Relaxed structures: As2Se3

In As2Se3, one As atom in 12 (3-fold site) was replaced by C or Nb. All runs used one cell of 30 atoms, in which the atoms and the lattice relaxed.

C substituting for As (3-fold site) in As2Se3 (C2/m), 1 in 12, relaxed in r2SCAN+rVV10:
30
Lattice="-6.7898 -5.6293 -0.0365 -6.7898 5.6293 -0.0365 0.7676 0 -9.5901" pbc="T T T"
Se -7.846 -1.911 -9.278
Se -1.031 0 -9.274
Se -7.846 1.911 -9.278
As -10.139 -1.944 -8.398
As -10.139 1.944 -8.398
As -3.365 0 -8.298
Se -5.825 0 -6.769
Se -5.792 -4.056 -6.645
Se -5.792 4.056 -6.645
C -11.59 0 -6.459
Se -2.625 -1.882 -6.432
Se -9.734 0 -6.442
Se -2.625 1.882 -6.432
As -4.774 -1.845 -5.441
As -4.774 1.845 -5.441
As -7.957 -1.87 -4.086
As -1.136 0 -4.065
As -7.957 1.87 -4.086
Se -10.2 -1.844 -3.2
Se -3.382 0 -3.174
Se -10.2 1.844 -3.2
Se -6.956 0 -2.78
Se -6.977 -3.728 -2.749
Se -6.977 3.728 -2.749
As -9.49 0 -1.407
As -2.646 -1.858 -1.334
As -2.646 1.858 -1.334
Se -4.993 -1.848 -0.361
Se -11.771 0 -0.43
Se -4.993 1.848 -0.361

C substituting for As (3-fold site) in As2Se3 (C2/m), 1 in 12, relaxed in rVV10:
30
Lattice="-6.7215 -5.7984 0.1266 -6.7215 5.7984 0.1266 0.9907 0 -9.6838" pbc="T T T"
Se -0.774 0 -9.323
Se -7.493 -1.992 -9.126
Se -7.493 1.992 -9.126
As -3.182 0 -8.31
As -9.846 -1.994 -8.22
As -9.846 1.994 -8.22
Se -5.635 0 -6.645
Se -5.592 -4.212 -6.538
Se -5.592 4.212 -6.538
Se -2.355 -1.947 -6.363
Se -2.355 1.947 -6.363
C -11.301 0 -6.206
Se -9.402 0 -6.239
As -4.527 -1.912 -5.276
As -4.527 1.912 -5.276
As -1.023 0 -4.17
As -7.802 -1.915 -3.97
As -7.802 1.915 -3.97
Se -3.364 0 -3.262
Se -10.093 -1.87 -3.03
Se -10.093 1.87 -3.03
Se -6.826 -3.864 -2.585
Se -6.779 0 -2.599
Se -6.826 3.864 -2.585
As -2.589 -1.931 -1.286
As -2.589 1.931 -1.286
As -9.345 0 -1.177
Se -5.019 -1.904 -0.276
Se -5.019 1.904 -0.276
Se -11.694 0 -0.189

Nb substituting for As (3-fold site) in As2Se3 (C2/m), 1 in 12, spin-polarized, relaxed in r2SCAN+rVV10:
30
Lattice="-6.7768 -5.6987 0.0463 -6.7768 5.6987 0.0463 0.8839 0 -9.5858" pbc="T T T"
Se -7.754 -1.945 -9.282
Se -0.867 0 -9.349
Se -7.754 1.945 -9.282
As -10.048 -1.942 -8.275
As -10.048 1.942 -8.275
As -3.321 0 -8.151
Se -5.618 0 -6.933
Se -5.604 -3.977 -6.491
Se -9.088 0 -6.451
Se -5.604 3.977 -6.491
Se -2.486 -1.887 -6.398
Se -2.486 1.887 -6.398
As -4.716 -1.867 -5.476
As -4.716 1.867 -5.476
Nb -11.057 0 -5.13
As -1.233 0 -4.085
As -7.946 -1.893 -4.042
As -7.946 1.893 -4.042
Se -10.279 -1.816 -3.277
Se -10.279 1.816 -3.277
Se -3.451 0 -3.155
Se -7.052 -3.761 -2.692
Se -6.998 0 -2.732
Se -7.052 3.761 -2.692
As -2.675 -1.784 -1.256
As -9.484 0 -1.272
As -2.675 1.784 -1.256
Se -11.765 0 -0.29
Se -5.021 -1.883 -0.238
Se -5.021 1.883 -0.238

Nb substituting for As (3-fold site) in As2Se3 (C2/m), 1 in 12, spin-polarized, relaxed in rVV10:
30
Lattice="-6.7389 -5.862 0.1833 -6.7389 5.862 0.1833 1.0716 0 -9.7638" pbc="T T T"
Se -0.602 0 -9.461
Se -7.479 -2.015 -9.246
Se -7.479 2.015 -9.246
As -9.839 -2.016 -8.236
As -3.156 0 -8.224
As -9.839 2.016 -8.236
Se -5.488 0 -6.976
Se -5.516 -4.107 -6.529
Se -5.516 4.107 -6.529
Se -2.308 -1.945 -6.388
Se -2.308 1.945 -6.388
Se -8.858 0 -6.324
As -4.601 -1.926 -5.465
As -4.601 1.926 -5.465
Nb -10.904 0 -5.068
As -1.126 0 -4.148
As -7.812 -1.947 -3.942
As -7.812 1.947 -3.942
Se -10.215 -1.842 -3.162
Se -3.403 0 -3.199
Se -10.215 1.842 -3.162
Se -6.845 0 -2.591
Se -6.914 -3.853 -2.546
Se -6.914 3.853 -2.546
As -2.594 -1.827 -1.224
As -2.594 1.827 -1.224
As -9.371 0 -1.081
Se -5.032 -1.926 -0.163
Se -5.032 1.926 -0.163
Se -11.723 0 -0.085
